Relaxed structures: Sn3Si5

One point defect at a time was put into Sn3Si5: Si vacancy (next to 4 Si); Si vacancy (next to 1 Si and 3 Sn). The perfect cell has 32 atoms. Its lattice was held, and the atoms relaxed.

A neutral Si vacancy (next to 4 Si) in Sn3Si5 (P-43m), 32-atom cell, spin-polarized, relaxed in PBEsol (GPAW):
{"group": "I-43m", "cell": {"a": 11.695}, "sites": [["Si", "6b", 0, 0, 0.5], ["Si", "8c", 0.0893, 0.0893, 0.0893], ["Si", "24g", 0.1199, 0.1199, 0.6204], ["Sn", "24g", 0.0067, 0.2419, 0.2419]]}

A neutral Si vacancy (next to 4 Si) in Sn3Si5 (P-43m), 32-atom cell, spin-polarized, relaxed in PBE (VASP):
{"group": "I-43m", "cell": {"a": 11.841}, "sites": [["Si", "6b", 0, 0, 0.5], ["Si", "8c", 0.0921, 0.0921, 0.0921], ["Si", "24g", 0.119, 0.119, 0.6199], ["Sn", "24g", 0.0064, 0.2429, 0.2429]]}

A neutral Si vacancy (next to 1 Si and 3 Sn) in Sn3Si5 (P-43m), 32-atom cell, spin-polarized, relaxed in PBEsol (GPAW):
{"group": "R3m", "cell": {"a": 16.539, "c": 10.128}, "sites": [["Si", "3a", 0, 0, 0.7456], ["Si", "9b", 0.0008, 0.5004, 0.5132], ["Si", "9b", 0.0874, 0.1748, 0.165], ["Si", "9b", 0.1557, 0.0779, 0.8291], ["Si", "9b", 0.1668, 0.3336, 0.0843], ["Si", "18c", 0.0934, 0.4184, 0.1604], ["Sn", "9b", 0.0713, 0.1425, 0.4188], ["Sn", "9b", 0.1667, 0.0833, 0.0842], ["Sn", "18c", 0.0847, 0.415, 0.4158]]}

A neutral Si vacancy (next to 1 Si and 3 Sn) in Sn3Si5 (P-43m), 32-atom cell, spin-polarized, relaxed in PBE (VASP):
{"group": "R3m", "cell": {"a": 16.746, "c": 10.255}, "sites": [["Si", "3a", 0, 0, 0.7596], ["Si", "9b", 0.0009, 0.5004, 0.5144], ["Si", "9b", 0.0879, 0.1758, 0.1633], ["Si", "9b", 0.1569, 0.0785, 0.8299], ["Si", "9b", 0.1669, 0.3338, 0.0841], ["Si", "18c", 0.0932, 0.4176, 0.1595], ["Sn", "9b", 0.0725, 0.1451, 0.4166], ["Sn", "9b", 0.167, 0.0835, 0.085], ["Sn", "18c", 0.0843, 0.4152, 0.4151]]}
